Crystal record: MgZr3Zn2NiAl2 (Amm2)

MgZr3Zn2NiAl2 was modelled from MgZr3Ir2NiAl2 (Amm2) by replacing Ir by Zn.

Method
We optimised the atoms and lattice with plane-wave r2SCAN in our DFT code, keeping the symmetry. For comparison we relaxed it with PBEsol (our DFT code), the machine-learned potential PET-OMat-S and AM05 (VASP).

Computing times, on virtual CPUs of a shared AMD EPYC server
Method | k-points | One run
r2SCAN (our DFT code) | 9×5×5 | 77 s on 1 CPU
PBEsol (our DFT code) | 9×5×5 | 63 s on 1 CPU
AM05 (VASP) | 9×5×5 | not given
r2SCAN+SOC (our DFT code) | 9×5×5 | 1.7 min on 2 CPUs
HSE06 (our DFT code) | 9×5×5 | 2.1 min on 6 CPUs
PET-OMat-S | n/a | under 1 s on 1 CPU
One run is the wall time to compute the 9-atom cell from scratch, at fixed geometry with those k-points, plus any analysis of its bands, orbitals and charges, which differs between methods.

The cell's proportions changed by 28% as it relaxed. The properties listed below are for a state with no moment on Ni. The density of states is a broadened average over interpolated bands, and can be 20% or more from the value at the Fermi level itself.

Structure
The crystal is orthorhombic (Amm2). Its primitive cell in extended XYZ format, in Å:
9
Lattice="4.0579 0 0 0 5.7162 3.3506 0 -5.7162 3.3506" pbc="T T T"
Mg 0 0 6.662
Al 0 1.365 4.234
Al 0 -1.365 4.234
Ni 2.029 0 4.969
Zr 2.029 0 2.376
Zr 2.029 -3.376 3.054
Zr 2.029 3.376 3.054
Zn 0 1.94 1.727
Zn 0 -1.94 1.727

Properties
Property | Method and value
Formation energy (eV/atom) | r2SCAN gives −0.476, PBEsol gives −0.442, PET-OMat-S gives −0.409, AM05 gives −0.430
Volume per atom (Å³) | r2SCAN gives 17.27, PBEsol gives 16.93, PET-OMat-S gives 17.54, AM05 gives 16.97
Bulk modulus (GPa) | PBEsol gives 117, PET-OMat-S gives 101
Density of states at E_F (states/eV per atom) | r2SCAN gives 0.33, PBEsol gives 0.35, AM05 gives 0.35
Shear modulus (GPa) | PBEsol gives 73, PET-OMat-S gives 54
Debye temperature from elasticity (K) | PBEsol gives 451, PET-OMat-S gives 392
Highest phonon at Γ (cm⁻¹) | PBEsol gives 355, PET-OMat-S gives 332

It has no band gap in r2SCAN, and the states at the Fermi level are mainly Zr d. It has none in HSE06 either.

Stability
At 0 K, r2SCAN finds no imaginary vibration in a supercell of 144 atoms.